Crystal record: Sr2FeAsO6 (I4/m)

The starting structure is a calculated one from the Alexandria database (agm002229900).

Method
We optimised the atoms and lattice with plane-wave PBEsol in VASP, keeping the symmetry. We then ran G0W0@r2SCAN (VASP) and local-orbital LDA+U (SIESTA; U = 4 eV on Fe 3d) on the result.

Computing times, on virtual CPUs of a shared Intel Xeon server
Method | k-points | One run
PBEsol (VASP) | 6×6×6 | not given
LDA+U (SIESTA) | 6×6×6 | 2.6 min on 4 CPUs
r2SCAN (VASP) | 6×6×6 | not given
HLE17 (VASP) | 6×6×6 | not given
HSE06 (VASP) | 3×3×3 | not given
G0W0@r2SCAN (VASP) | 4×4×4 | not given
evGW@r2SCAN (VASP) | 4×4×4 | not given
One run is the wall time to compute the 10-atom cell from scratch, at fixed geometry with those k-points, plus any analysis of its bands, orbitals and charges, which differs between methods. Semilocal runs correct the energies, forces and stresses of HSE06 (VASP) for a coarse k-mesh, and a single run's time leaves them out.

The G0W0@r2SCAN gap is rough, as its basis and k-mesh aren't fully converged. The spins were started parallel.

Properties
Band gap (eV): PBEsol gives 0.25, G0W0@r2SCAN gives 2.95, LDA+U gives 1.06
Formation energy (eV/atom): PBEsol gives −2.124
Spin moment per atom (μB): PBEsol gives 0.50, LDA+U gives 0.50
Volume per atom (Å³): PBEsol gives 11.42

The PBEsol gap is so narrow that the bands may be crossed or inverted. evGW@r2SCAN tends to overestimate gaps. The self-consistent evGW@r2SCAN in the program VASP gives a band gap of 4.37 eV.

Stability
At 0 K, PBEsol finds no imaginary vibration at the zone centre, though PBEsol in the program GPAW finds almost no stiffness against one strain. In PBEsol an antiparallel order lies 146 meV per Fe atom lower and has a gap of 0.38 eV.

Structure
data_Sr2FeAsO6
_symmetry_space_group_name_H-M 'I4/m'
_symmetry_Int_Tables_number 87
_cell_length_a 5.435
_cell_length_b 5.435
_cell_length_c 7.73
_cell_angle_alpha 90
_cell_angle_beta 90
_cell_angle_gamma 90
loop_
_atom_site_label
_atom_site_fract_x
_atom_site_fract_y
_atom_site_fract_z
O1 0 0 0.2598
O2 0.2412 0.2777 0
Fe1 0 0 0
As1 0 0 0.5
Sr1 0 0.5 0.25